Relaxed structures: WMoS4

In WMoS4, one W atom in 4 was replaced by Cr, Nb or Sb. All runs used one cell of 24 atoms, in which the atoms and the lattice relaxed.

Cr substituting for W in WMoS4 (P-6m2), 1 in 4, relaxed in r2SCAN+D3(BJ) (VASP) (doubtful):
{"group": "P-6m2", "cell": {"a": 6.311, "c": 12.317}, "sites": [["Cr", "1a", 0, 0, 0], ["Mo", "1d", "1/3", "2/3", 0.5], ["Mo", "3k", 0.3333, 0.1667, 0.5], ["S", "2g", 0, 0, 0.3736], ["S", "2h", "1/3", "2/3", 0.1269], ["S", "6n", 0.3234, 0.1617, 0.1233], ["S", "6n", 0.5001, 0.0001, 0.3735], ["W", "3j", 0.5003, 0.0007, 0]]}

Cr substituting for W in WMoS4 (P-6m2), 1 in 4, relaxed in PBE+D3(BJ) (VASP) (doubtful):
{"group": "P-6m2", "cell": {"a": 6.274, "c": 12.068}, "sites": [["Cr", "1a", 0, 0, 0], ["Mo", "1d", "1/3", "2/3", 0.5], ["Mo", "3k", 0.3333, 0.1667, 0.5], ["S", "2g", 0, 0, 0.3701], ["S", "2h", "1/3", "2/3", 0.1309], ["S", "6n", 0.3224, 0.1612, 0.1269], ["S", "6n", 0.5001, 0.0002, 0.3699], ["W", "3j", 0.5, 0.0001, 0]]}

Nb substituting for W in WMoS4 (P-6m2), 1 in 4, relaxed in r2SCAN+D3(BJ) (VASP):
{"group": "P-6m2", "cell": {"a": 6.394, "c": 12.187}, "sites": [["Mo", "1d", "1/3", "2/3", 0.5], ["Mo", "3k", 0.3334, 0.1667, 0.5], ["Nb", "1a", 0, 0, 0], ["S", "2g", 0, 0, 0.3734], ["S", "2h", "1/3", "2/3", 0.1258], ["S", "6n", 0.3384, 0.1692, 0.1278], ["S", "6n", 0.5, 0, 0.3734], ["W", "3j", 0.5008, 0.0017, 0]]}

Sb substituting for W in WMoS4 (P-6m2), 1 in 4, relaxed in r2SCAN+D3(BJ) (VASP):
{"group": "P-6m2", "cell": {"a": 6.504, "c": 12.205}, "sites": [["Mo", "1d", "1/3", "2/3", 0.5], ["Mo", "3k", 0.3334, 0.1667, 0.5], ["S", "2g", 0, 0, 0.3748], ["S", "2h", "1/3", "2/3", 0.1242], ["S", "6n", 0.3513, 0.1756, 0.1283], ["S", "6n", 0.5, 0, 0.3748], ["Sb", "1a", 0, 0, 0], ["W", "3j", 0.5019, 0.0038, 0]]}
